Relaxed structures: Na2PdS2

In Na2PdS2, one S atom in 20 (5-fold site) was replaced by O or Se. All runs used one cell of 50 atoms, in which the atoms and the lattice relaxed.

Na2PdS2 (Cmc21), relaxed in HSE06:
{"group": "Cmc2_1", "cell": {"a": 3.543, "b": 10.375, "c": 10.93}, "sites": [["Na", "4a", 0, 0.0699, 0.9976], ["Na", "4a", 0, 0.3275, 0.7894], ["Pd", "4a", 0, 0.367, 0.1249], ["S", "4a", 0, 0.0466, 0.7405], ["S", "4a", 0, 0.2179, 0.507]]}

Na2PdS2 (Cmc21), relaxed in r2SCAN+rVV10:
{"group": "Cmc2_1", "cell": {"a": 3.542, "b": 10.256, "c": 10.776}, "sites": [["Na", "4a", 0, 0.067, 0.9993], ["Na", "4a", 0, 0.3268, 0.7884], ["Pd", "4a", 0, 0.3653, 0.1246], ["S", "4a", 0, 0.0456, 0.7422], ["S", "4a", 0, 0.2217, 0.5049]]}

Na2PdS2 (Cmc21), relaxed in HISS+SOC:
{"group": "Cmc2_1", "cell": {"a": 3.528, "b": 10.361, "c": 10.925}, "sites": [["Na", "4a", 0, 0.0701, 0.996], ["Na", "4a", 0, 0.3274, 0.7909], ["Pd", "4a", 0, 0.3673, 0.125], ["S", "4a", 0, 0.0454, 0.74], ["S", "4a", 0, 0.2183, 0.5074]]}

O substituting for S (5-fold site) in Na2PdS2 (Cmc21), 1 in 20, relaxed in HSE06:
50
Lattice="8.7845 -5.1805 -0.0005 8.7845 5.1805 0.0005 0 0.0012 10.8763" pbc="T T T"
Na 8.787 -4.471 0.034
Na 3.511 0.71 0.035
Na 7.029 0.721 0.085
Na 14.054 0.721 0.085
Na 5.27 -1.788 2.346
Na 8.787 -1.809 2.304
Na 12.296 -1.809 2.304
Na 7.028 3.392 2.347
Na 10.541 3.394 2.392
S 10.541 0.472 2.752
S 8.752 -4.695 2.853
S 3.546 0.486 2.854
S 7.106 0.474 2.915
S 13.977 0.474 2.915
Pd 6.983 -3.805 4.131
Pd 10.541 -3.805 4.104
Pd 5.315 1.376 4.131
Pd 8.893 1.457 4.056
Pd 12.19 1.457 4.056
O 10.541 2.462 4.894
S 5.195 -2.898 5.399
S 8.777 -2.911 5.38
S 12.306 -2.911 5.38
Na 3.303 -0.931 5.4
Na 10.541 -0.708 5.403
S 7.103 2.283 5.399
Na 8.995 4.249 5.401
Na 7.003 -0.724 5.488
Na 14.08 -0.724 5.488
Na 7.046 -3.401 7.701
Na 10.541 -3.388 7.714
Na 5.252 1.779 7.702
Na 8.731 1.791 7.761
Na 12.352 1.791 7.761
S 3.498 -0.514 8.227
S 10.541 -0.435 8.21
S 8.8 4.666 8.228
S 7.016 -0.457 8.261
S 14.067 -0.457 8.261
Pd 5.267 -1.376 9.519
Pd 8.784 -1.357 9.499
Pd 12.298 -1.357 9.499
Pd 7.031 3.805 9.52
Pd 10.541 3.785 9.526
S 10.541 -2.27 10.774
S 7.039 -2.241 10.811
S 5.259 2.939 10.812
S 8.775 2.924 10.83
S 12.308 2.924 10.83
Na 10.541 0.741 10.873

O substituting for S (5-fold site) in Na2PdS2 (Cmc21), 1 in 20, relaxed in PBEsol:
50
Lattice="8.7727 -5.1431 -0.0008 8.7727 5.1431 0.0008 0 0.0017 10.7705" pbc="T T T"
Na 8.772 -4.435 0.009
Na 3.51 0.708 0.01
Na 7.022 0.719 0.051
Na 14.032 0.719 0.051
Na 5.266 -1.753 2.337
Na 8.777 -1.772 2.302
Na 12.277 -1.772 2.302
Na 7.015 3.391 2.338
Na 10.527 3.388 2.337
S 10.527 0.514 2.725
S 8.741 -4.636 2.81
S 3.541 0.507 2.811
S 7.104 0.517 2.869
S 13.951 0.517 2.869
Pd 8.876 1.453 4.042
Pd 12.179 1.453 4.042
Pd 6.976 -3.768 4.087
Pd 10.527 -3.771 4.06
Pd 5.306 1.375 4.088
O 10.527 2.4 4.951
S 8.766 -2.909 5.338
S 12.288 -2.909 5.338
Na 3.31 -0.901 5.342
Na 10.527 -0.693 5.339
Na 8.972 4.242 5.342
S 5.196 -2.885 5.358
Na 7.001 -0.72 5.411
Na 14.054 -0.72 5.411
S 7.086 2.258 5.359
Na 8.764 1.761 7.646
Na 12.291 1.761 7.646
Na 7.024 -3.394 7.652
Na 10.527 -3.384 7.661
Na 5.258 1.749 7.653
S 3.498 -0.533 8.138
S 10.527 -0.486 8.125
S 8.784 4.61 8.138
S 7.015 -0.489 8.168
S 14.039 -0.489 8.168
Pd 5.261 -1.379 9.426
Pd 8.773 -1.367 9.416
Pd 12.281 -1.367 9.416
Pd 10.527 3.747 9.431
Pd 7.02 3.764 9.427
S 7.025 -2.217 10.725
S 10.527 -2.245 10.698
Na 10.527 0.732 10.743
S 5.257 2.927 10.725
S 8.765 2.913 10.733
S 12.289 2.913 10.733

O substituting for S (5-fold site) in Na2PdS2 (Cmc21), 1 in 20, relaxed in r2SCAN:
50
Lattice="8.811 -5.1522 -0.0001 8.811 5.1522 0.0001 0 0.0002 10.8156" pbc="T T T"
Na 8.813 -4.466 0.019
Na 3.522 0.687 0.019
Na 7.049 0.699 0.062
Na 14.097 0.699 0.062
Na 5.289 -1.786 2.339
Na 8.814 -1.806 2.302
Na 12.332 -1.806 2.302
Na 7.046 3.366 2.339
Na 10.573 3.367 2.367
S 10.573 0.47 2.737
S 8.78 -4.681 2.826
S 3.555 0.471 2.826
S 7.126 0.472 2.882
S 14.02 0.472 2.882
Pd 8.914 1.453 4.045
Pd 12.232 1.453 4.045
Pd 7.008 -3.777 4.108
Pd 10.573 -3.778 4.083
Pd 5.328 1.375 4.108
O 10.573 2.455 4.914
S 5.216 -2.859 5.383
S 8.804 -2.877 5.363
S 12.342 -2.877 5.363
Na 3.311 -0.901 5.364
Na 7.028 -0.7 5.445
Na 10.573 -0.68 5.366
Na 14.118 -0.7 5.445
S 7.119 2.293 5.383
Na 9.024 4.251 5.364
Na 7.062 -3.373 7.671
Na 10.573 -3.36 7.683
Na 5.274 1.779 7.671
Na 8.779 1.79 7.7
Na 12.368 1.79 7.7
S 3.51 -0.5 8.172
S 7.04 -0.449 8.207
S 10.573 -0.432 8.156
S 14.106 -0.449 8.207
S 8.825 4.652 8.172
Pd 5.283 -1.38 9.468
Pd 8.811 -1.362 9.451
Pd 12.336 -1.362 9.451
Pd 7.052 3.773 9.468
Pd 10.573 3.755 9.472
S 10.573 -2.28 10.734
S 7.059 -2.254 10.767
Na 10.573 0.713 10.799
S 5.277 2.898 10.767
S 8.803 2.884 10.781
S 12.343 2.884 10.781

O substituting for S (5-fold site) in Na2PdS2 (Cmc21), 1 in 20, relaxed in r2SCAN+rVV10:
50
Lattice="8.7843 -5.1131 -0.0005 8.7843 5.1131 0.0005 0 0.001 10.7291" pbc="T T T"
Na 8.784 -4.441 0.013
Na 3.514 0.672 0.013
Na 7.03 0.686 0.052
Na 14.053 0.686 0.052
Na 5.279 -1.768 2.32
Na 8.788 -1.791 2.287
Na 12.294 -1.791 2.287
Na 7.019 3.345 2.32
Na 10.541 3.339 2.319
S 10.541 0.467 2.72
S 8.755 -4.655 2.794
S 3.543 0.458 2.794
S 7.109 0.477 2.847
S 13.973 0.477 2.847
Pd 10.541 -3.746 4.048
Pd 8.886 1.445 4.032
Pd 12.196 1.445 4.032
Pd 6.988 -3.743 4.072
Pd 5.31 1.37 4.073
O 10.541 2.406 4.951
S 5.209 -2.819 5.348
S 8.779 -2.844 5.328
S 12.303 -2.844 5.328
Na 3.297 -0.882 5.323
Na 10.541 -0.661 5.327
S 7.089 2.294 5.349
Na 9.001 4.231 5.323
Na 7.011 -0.683 5.397
Na 14.071 -0.683 5.397
Na 7.034 -3.345 7.615
Na 10.541 -3.334 7.628
Na 5.264 1.768 7.616
Na 8.784 1.781 7.598
Na 12.298 1.781 7.598
S 3.501 -0.488 8.097
S 7.023 -0.44 8.135
S 10.541 -0.431 8.086
S 14.059 -0.44 8.135
S 8.797 4.625 8.097
Pd 5.267 -1.375 9.389
Pd 8.784 -1.36 9.38
Pd 12.298 -1.36 9.38
Pd 7.031 3.738 9.39
Pd 10.541 3.723 9.393
S 10.541 -2.277 10.664
S 7.035 -2.25 10.692
Na 10.541 0.696 10.71
S 8.778 2.849 10.701
S 12.304 2.849 10.701
S 5.263 2.863 10.693

O substituting for S (5-fold site) in Na2PdS2 (Cmc21), 1 in 20, relaxed in HISS+SOC:
50
Lattice="8.7493 -5.1774 -0.0006 8.7493 5.1774 0.0006 0 0.0013 10.8587" pbc="T T T"
Na 10.499 0.742 0.013
Na 8.753 -4.467 0.052
Na 3.496 0.71 0.052
Na 7.001 0.723 0.103
Na 13.998 0.723 0.103
Na 5.253 -1.786 2.325
Na 8.751 -1.811 2.285
Na 12.247 -1.811 2.285
Na 6.996 3.392 2.326
Na 10.499 3.39 2.38
S 10.499 0.453 2.755
S 8.718 -4.705 2.857
S 3.531 0.473 2.857
S 7.076 0.459 2.916
S 13.922 0.459 2.916
Pd 8.859 1.454 4.046
Pd 12.139 1.454 4.046
Pd 6.956 -3.804 4.125
Pd 10.499 -3.802 4.099
Pd 5.293 1.373 4.125
O 10.499 2.458 4.868
S 5.174 -2.887 5.385
S 8.741 -2.898 5.367
S 12.257 -2.898 5.367
Na 3.278 -0.944 5.401
Na 10.499 -0.709 5.411
S 7.075 2.29 5.386
Na 8.971 4.234 5.402
Na 6.97 -0.722 5.496
Na 14.028 -0.722 5.496
Na 7.02 -3.399 7.673
Na 10.499 -3.386 7.686
Na 5.229 1.778 7.674
Na 8.693 1.793 7.733
Na 12.305 1.793 7.733
S 3.483 -0.503 8.217
S 10.499 -0.417 8.204
S 8.766 4.674 8.218
S 6.987 -0.44 8.255
S 14.012 -0.44 8.255
Pd 5.246 -1.372 9.503
Pd 8.749 -1.352 9.482
Pd 12.25 -1.352 9.482
Pd 7.003 3.806 9.504
Pd 10.499 3.786 9.51
S 10.499 -2.275 10.748
S 7.011 -2.246 10.788
S 5.238 2.932 10.789
S 8.74 2.918 10.81
S 12.259 2.918 10.81

Se substituting for S (5-fold site) in Na2PdS2 (Cmc21), 1 in 20, relaxed in HSE06:
50
Lattice="8.8788 -5.2017 0.0026 8.8788 5.2017 -0.0026 0 -0.0054 10.9388" pbc="T T T"
Na 8.881 -4.47 0.026
Na 3.55 0.732 0.023
Na 7.096 0.723 0.023
Na 10.655 0.719 0.04
Na 14.214 0.723 0.023
Na 5.323 -1.803 2.296
Na 8.88 -1.792 2.301
Na 12.43 -1.792 2.301
Na 7.107 3.399 2.293
Na 10.655 3.411 2.301
S 8.888 -4.714 2.829
S 3.542 0.487 2.826
S 7.077 0.467 2.817
S 10.655 0.486 2.848
S 14.233 0.467 2.817
Pd 7.113 -3.819 4.088
Pd 10.655 -3.817 4.097
Pd 5.317 1.382 4.085
Pd 8.847 1.367 4.084
Pd 12.462 1.367 4.084
S 5.343 -2.946 5.377
S 8.879 -2.936 5.384
S 12.43 -2.936 5.384
S 7.087 2.256 5.374
Na 10.655 -0.751 5.496
Na 3.616 -0.678 5.507
Na 7.113 -0.731 5.489
Na 14.197 -0.731 5.489
Se 10.655 2.301 5.46
Na 8.814 4.524 5.504
Na 7.107 -3.406 7.776
Na 10.655 -3.413 7.773
Na 5.323 1.796 7.774
Na 8.845 1.778 7.854
Na 12.464 1.778 7.854
S 3.555 -0.479 8.32
S 7.1 -0.494 8.31
S 10.655 -0.497 8.317
S 14.209 -0.494 8.31
S 8.875 4.722 8.318
Pd 5.328 -1.388 9.575
Pd 8.878 -1.393 9.573
Pd 12.431 -1.393 9.573
Pd 7.103 3.814 9.572
Pd 10.655 3.817 9.57
S 8.88 2.921 10.847
S 12.429 2.921 10.847
S 7.101 -2.279 10.854
S 10.655 -2.27 10.857
S 5.329 2.923 10.851

Se substituting for S (5-fold site) in Na2PdS2 (Cmc21), 1 in 20, relaxed in PBEsol:
50
Lattice="8.8668 -5.1684 0.0027 8.8668 5.1684 -0.0027 0 -0.0058 10.8255" pbc="T T T"
Na 8.869 -4.442 0.003
Na 3.544 0.727 0
Na 7.086 0.719 0
Na 10.64 0.716 0.017
Na 14.195 0.719 0
Na 5.315 -1.77 2.29
Na 8.868 -1.758 2.295
Na 12.412 -1.758 2.295
Na 7.098 3.398 2.287
Na 10.64 3.41 2.296
S 8.876 -4.648 2.789
S 3.538 0.52 2.786
S 7.067 0.5 2.776
S 10.64 0.52 2.808
S 14.213 0.5 2.776
Pd 7.103 -3.779 4.049
Pd 5.31 1.389 4.046
Pd 8.835 1.372 4.044
Pd 12.445 1.372 4.044
Pd 10.64 -3.778 4.059
S 5.335 -2.936 5.337
S 8.867 -2.923 5.343
S 12.413 -2.923 5.343
S 7.078 2.233 5.334
Na 3.613 -0.677 5.423
Na 7.102 -0.727 5.409
Na 10.64 -0.745 5.415
Na 14.178 -0.727 5.409
Se 10.64 2.282 5.427
Na 8.8 4.492 5.421
Na 7.099 -3.408 7.712
Na 10.64 -3.414 7.709
Na 5.315 1.761 7.71
Na 8.828 1.742 7.789
Na 12.452 1.742 7.789
S 3.549 -0.517 8.22
S 7.089 -0.527 8.212
S 10.64 -0.526 8.218
S 14.192 -0.527 8.212
S 8.864 4.651 8.217
Pd 5.32 -1.395 9.479
Pd 8.866 -1.397 9.475
Pd 12.414 -1.397 9.475
Pd 7.094 3.774 9.476
Pd 10.64 3.776 9.473
S 7.093 -2.256 10.756
S 10.64 -2.248 10.757
S 5.321 2.913 10.753
S 8.868 2.912 10.752
S 12.412 2.912 10.752

Se substituting for S (5-fold site) in Na2PdS2 (Cmc21), 1 in 20, relaxed in r2SCAN:
50
Lattice="8.9039 -5.1765 0.0022 8.9039 5.1765 -0.0022 0 -0.0046 10.8747" pbc="T T T"
Na 8.906 -4.469 0.011
Na 3.56 0.708 0.009
Na 7.116 0.699 0.008
Na 10.685 0.696 0.024
Na 14.253 0.699 0.008
Na 5.337 -1.802 2.291
Na 8.905 -1.79 2.295
Na 12.464 -1.79 2.295
Na 7.128 3.374 2.289
Na 10.685 3.387 2.294
S 8.913 -4.697 2.802
S 3.553 0.479 2.8
S 7.097 0.459 2.791
S 10.685 0.479 2.821
S 14.272 0.459 2.791
Pd 7.133 -3.79 4.067
Pd 10.685 -3.788 4.076
Pd 5.333 1.387 4.065
Pd 8.873 1.371 4.063
Pd 12.497 1.371 4.063
S 5.358 -2.907 5.36
S 8.904 -2.897 5.368
S 12.465 -2.897 5.368
Na 7.132 -0.707 5.442
Na 10.685 -0.725 5.448
Na 14.238 -0.707 5.442
S 7.108 2.269 5.358
Se 10.685 2.317 5.444
Na 3.628 -0.655 5.459
Na 8.837 4.521 5.456
Na 7.127 -3.382 7.739
Na 10.685 -3.389 7.734
Na 5.338 1.795 7.737
Na 8.868 1.777 7.813
Na 12.502 1.777 7.813
S 3.565 -0.472 8.26
S 7.119 -0.485 8.25
S 10.685 -0.486 8.257
S 14.25 -0.485 8.25
S 8.901 4.704 8.258
Pd 5.343 -1.391 9.522
Pd 8.903 -1.395 9.519
Pd 12.466 -1.395 9.519
Pd 7.123 3.785 9.519
Pd 10.685 3.788 9.517
S 7.122 -2.291 10.805
S 10.685 -2.282 10.808
S 5.344 2.886 10.802
S 8.905 2.885 10.8
S 12.464 2.885 10.8

Se substituting for S (5-fold site) in Na2PdS2 (Cmc21), 1 in 20, relaxed in r2SCAN+rVV10:
50
Lattice="8.8763 -5.1397 0.002 8.8763 5.1397 -0.002 0 -0.0042 10.7881" pbc="T T T"
Na 8.878 -4.448 0.008
Na 3.549 0.692 0.006
Na 7.095 0.684 0.004
Na 10.652 0.681 0.019
Na 14.208 0.684 0.004
Na 5.32 -1.789 2.274
Na 8.878 -1.776 2.28
Na 12.425 -1.776 2.28
Na 7.107 3.35 2.272
Na 10.652 3.363 2.279
S 8.885 -4.668 2.773
S 3.542 0.472 2.771
S 7.075 0.451 2.762
S 10.652 0.473 2.79
S 14.228 0.451 2.762
Pd 7.11 -3.755 4.035
Pd 10.652 -3.754 4.045
Pd 5.317 1.385 4.033
Pd 8.846 1.368 4.031
Pd 12.457 1.368 4.031
S 5.34 -2.872 5.328
S 8.876 -2.859 5.334
S 12.427 -2.859 5.334
S 7.086 2.268 5.326
Na 7.109 -0.691 5.395
Na 10.652 -0.708 5.401
Na 14.194 -0.691 5.395
Na 3.619 -0.64 5.41
Se 10.652 2.318 5.41
Na 8.807 4.499 5.408
Na 7.105 -3.359 7.679
Na 10.652 -3.366 7.674
Na 5.321 1.78 7.677
Na 8.838 1.763 7.75
Na 12.465 1.763 7.75
S 3.553 -0.467 8.186
S 7.096 -0.479 8.176
S 10.652 -0.478 8.183
S 14.207 -0.479 8.176
S 8.873 4.673 8.184
Pd 5.326 -1.388 9.446
Pd 8.876 -1.391 9.443
Pd 12.427 -1.391 9.443
Pd 7.101 3.752 9.444
Pd 10.652 3.754 9.442
S 7.1 -2.289 10.728
S 10.652 -2.281 10.73
S 5.327 2.85 10.726
S 8.878 2.85 10.725
S 12.425 2.85 10.725

Se substituting for S (5-fold site) in Na2PdS2 (Cmc21), 1 in 20, relaxed in HISS+SOC:
50
Lattice="8.8433 -5.1964 0.0028 8.8433 5.1964 -0.0028 0 -0.0058 10.9302" pbc="T T T"
Na 8.845 -4.462 0.042
Na 3.536 0.734 0.039
Na 7.068 0.724 0.04
Na 14.156 0.724 0.04
Na 10.612 0.721 0.056
Na 5.301 -1.803 2.278
Na 8.844 -1.792 2.282
Na 12.38 -1.792 2.282
Na 7.08 3.394 2.276
Na 10.612 3.406 2.282
S 8.852 -4.724 2.832
S 3.528 0.473 2.829
S 7.049 0.452 2.821
S 14.175 0.452 2.821
S 10.612 0.471 2.851
Pd 7.085 -3.82 4.084
Pd 10.612 -3.819 4.093
Pd 5.296 1.377 4.081
Pd 8.811 1.362 4.08
Pd 12.413 1.362 4.08
S 5.322 -2.938 5.368
S 8.844 -2.929 5.376
S 12.381 -2.929 5.376
S 7.058 2.258 5.365
Se 10.612 2.305 5.448
Na 10.612 -0.752 5.508
Na 3.604 -0.678 5.521
Na 7.086 -0.733 5.501
Na 14.138 -0.733 5.501
Na 8.777 4.518 5.518
Na 7.079 -3.401 7.755
Na 10.612 -3.409 7.751
Na 5.302 1.796 7.752
Na 8.809 1.778 7.83
Na 12.415 1.778 7.83
S 3.541 -0.464 8.321
S 7.072 -0.48 8.309
S 10.612 -0.484 8.316
S 14.152 -0.48 8.309
S 8.84 4.733 8.318
Pd 5.306 -1.383 9.566
Pd 8.843 -1.388 9.565
Pd 12.381 -1.388 9.565
Pd 7.074 3.813 9.564
Pd 10.612 3.816 9.561
S 7.073 -2.282 10.84
S 10.612 -2.273 10.845
S 5.308 2.915 10.837
S 8.845 2.913 10.833
S 12.379 2.913 10.833
